Relaxed structures: Zn2SnGeO6

One point defect at a time was put into Zn2SnGeO6: Ge vacancy; Zn-on-Ge antisite; Sn vacancy. The perfect cell has 40 atoms. Its lattice was held, and the atoms relaxed.

A neutral Ge vacancy in Zn2SnGeO6 (R3), 40-atom cell, spin-polarized, relaxed in PBEsol (VASP):
{"group": "R3", "cell": {"a": 10.321, "c": 13.583}, "sites": [["Ge", "9b", 0.0033, 0.5034, 0.0001], ["O", "9b", 0.0047, 0.1783, 0.2624], ["O", "9b", 0.0151, 0.672, 0.9386], ["O", "9b", 0.0196, 0.8329, 0.428], ["O", "9b", 0.0212, 0.3338, 0.4207], ["O", "9b", 0.0216, 0.1907, 0.9318], ["O", "9b", 0.1569, 0.1487, 0.1031], ["O", "9b", 0.1652, 0.0203, 0.5978], ["O", "9b", 0.1669, 0.6915, 0.4292], ["Sn", "3a", 0, 0, 0.4937], ["Sn", "9b", 0.0047, 0.5005, 0.4956], ["Zn", "3a", 0, 0, 0.1918], ["Zn", "3a", 0, 0, 0.7119], ["Zn", "9b", 0.0017, 0.5002, 0.2215], ["Zn", "9b", 0.0145, 0.509, 0.7088]]}

A neutral Zn-on-Ge antisite in Zn2SnGeO6 (R3), 40-atom cell, spin-polarized, relaxed in PBEsol (VASP):
{"group": "R3", "cell": {"a": 10.321, "c": 13.583}, "sites": [["Ge", "9b", 0.0003, 0.5008, 0.0004], ["O", "9b", 0.0006, 0.1812, 0.265], ["O", "9b", 0.0165, 0.669, 0.9344], ["O", "9b", 0.0211, 0.1829, 0.9309], ["O", "9b", 0.0237, 0.8378, 0.4269], ["O", "9b", 0.0245, 0.3386, 0.4236], ["O", "9b", 0.1512, 0.1478, 0.0995], ["O", "9b", 0.1625, 0.6869, 0.4268], ["O", "9b", 0.1653, 0.019, 0.5975], ["Sn", "3a", 0, 0, 0.4959], ["Sn", "9b", 0.0014, 0.5001, 0.4963], ["Zn", "3a", 0, 0, 0.2071], ["Zn", "3a", 0, 0, 0.7141], ["Zn", "3a", 0, 0, 0.9941], ["Zn", "9b", 0.0019, 0.5003, 0.2197], ["Zn", "9b", 0.002, 0.501, 0.7124]]}

A neutral Sn vacancy in Zn2SnGeO6 (R3), 40-atom cell, spin-polarized, relaxed in PBEsol (VASP):
{"group": "R3", "cell": {"a": 10.321, "c": 13.583}, "sites": [["Ge", "3a", 0, 0, 0.0007], ["Ge", "9b", 0.0013, 0.502, 0.9999], ["O", "9b", 0.0122, 0.1684, 0.935], ["O", "9b", 0.0143, 0.6696, 0.9282], ["O", "9b", 0.0245, 0.3351, 0.4328], ["O", "9b", 0.029, 0.8233, 0.4247], ["O", "9b", 0.149, 0.1414, 0.0951], ["O", "9b", 0.1528, 0.481, 0.9353], ["O", "9b", 0.1663, 0.6776, 0.4203], ["O", "9b", 0.1743, 0.0258, 0.602], ["Sn", "9b", 0.0057, 0.5022, 0.4986], ["Zn", "3a", 0, 0, 0.2208], ["Zn", "3a", 0, 0, 0.6816], ["Zn", "9b", 0.0229, 0.5103, 0.2131], ["Zn", "9b", 0.1664, 0.3343, 0.0519]]}
